Relaxed structures: CoCu3

Films of CoCu3 with (111) faces were cut to different thicknesses. Each has the bulk's composition, and bare surfaces. The in-plane lattice was held at the bulk's, and all atoms relaxed.

CoCu3 (Pm-3m), spin-polarized, relaxed in PBEsol (VASP):
{"group": "Pm-3m", "cell": {"a": 3.545}, "sites": [["Co", "1a", 0, 0, 0], ["Cu", "3c", 0, 0.5, 0.5]]}

The (111) surface of CoCu3 (Pm-3m), 4.1 Å film, spin-polarized, relaxed in PBEsol (VASP):
8
Lattice="5.0128 0 0 -2.5064 4.3412 0 0 0 15.0466" pbc="T T F"
Cu 0 1.434 6.466
Cu -1.265 3.624 6.466
Cu 1.265 3.624 6.466
Co 2.506 1.447 6.655
Co 0 2.894 8.391
Cu 1.242 0.717 8.581
Cu 3.771 0.717 8.581
Cu 2.506 2.907 8.581

The (111) surface of CoCu3 (Pm-3m), 6.1 Å film, spin-polarized, relaxed in PBEsol (VASP):
12
Lattice="5.0128 0 0 -2.5064 4.3412 0 0 0 17.0932" pbc="T T F"
Cu 0 1.449 6.51
Cu -1.251 3.617 6.51
Cu 1.251 3.617 6.51
Co 2.506 1.447 6.563
Cu 1.253 0.724 8.547
Cu 3.76 0.724 8.547
Co 0 2.894 8.547
Cu 2.506 2.894 8.547
Co 0 0 10.531
Cu -1.251 2.172 10.583
Cu 1.251 2.172 10.583
Cu 0 4.339 10.583

The (111) surface of CoCu3 (Pm-3m), 8.2 Å film, spin-polarized, relaxed in PBEsol (VASP):
16
Lattice="5.0128 0 0 -2.5064 4.3412 0 0 0 19.1398" pbc="T T F"
Cu 0 1.449 6.514
Cu -1.251 3.617 6.514
Cu 1.251 3.617 6.514
Co 2.506 1.447 6.554
Co 0 2.894 8.537
Cu 1.25 0.722 8.553
Cu 3.763 0.722 8.553
Cu 2.506 2.898 8.553
Co 0 0 10.602
Cu -1.25 2.173 10.587
Cu 1.25 2.173 10.587
Cu 0 4.337 10.587
Cu 0 1.445 12.626
Co 2.506 1.447 12.586
Cu -1.255 3.619 12.626
Cu 1.255 3.619 12.626
